Crystal record: HfNb5VN7 (I4mm)

HfNb5VN7 was modelled from HfNb5CrN7 (I4mm; itself made from NbN by substitution) by replacing Cr by V.

Method
VASP relaxed the cell in r2SCAN, with PBE PAW potentials (N, V_sv, Nb_sv, Hf_pv), a 520 eV cutoff, Gaussian smearing of 0.1 eV. A copy was also relaxed with PBEsol (VASP) and the machine-learned potential MACE-MPA-0.

Computing times, on virtual CPUs of a shared Intel Xeon server
Method | k-points | One run
r2SCAN (VASP) | 10×10×10 | 9.8 min on 16 CPUs
PBEsol (VASP) | 10×10×10 | 6 min on 16 CPUs
MACE-MPA-0 | n/a | under 1 s on 1 CPU
One run is the wall time to compute the 14-atom cell from scratch, at fixed geometry with those k-points, plus any analysis of its bands, orbitals and charges, which differs between methods.

r2SCAN tends to overstate a metal's moments. The spins were started parallel, and another order may lie lower.

Structure
The crystal is tetragonal (I4mm). Its primitive cell in fractional coordinates:
a, b, c = 3.1, 3.1, 15.731 Å; α, β, γ = 95.66°, 84.34°, 90°
N 0.999 0.001 0.002
N 0.4268 0.5732 0.1463
N 0.8549 0.1451 0.2902
N 0.2913 0.7087 0.4174
N 0.712 0.288 0.5759
N 0.1476 0.8524 0.7047
N 0.5675 0.4325 0.8651
V 0.3594 0.6406 0.2811
Nb 0.9216 0.0784 0.1567
Nb 0.786 0.214 0.4281
Nb 0.2207 0.7793 0.5587
Nb 0.6392 0.3608 0.7216
Nb 0.0763 0.9237 0.8473
Hf 0.4976 0.5024 0.0048

Properties
Method | Formation energy (eV/atom) | Spin moment per atom (μB) | Volume per atom (Å³) | Bulk modulus (GPa)
r2SCAN | −1.322 | 0.11 | 10.70 | n/a
PBEsol | −1.324 | 0.04 | 10.40 | n/a
MACE-MPA-0 | −1.093 | n/a | 10.88 | 294

It has no band gap in r2SCAN, and the states at the Fermi level are mainly Nb d and V d.

Stability
At 0 K, MACE-MPA-0 finds it unstable, with imaginary vibration in a supercell of 56 atoms (down to 117i cm⁻¹).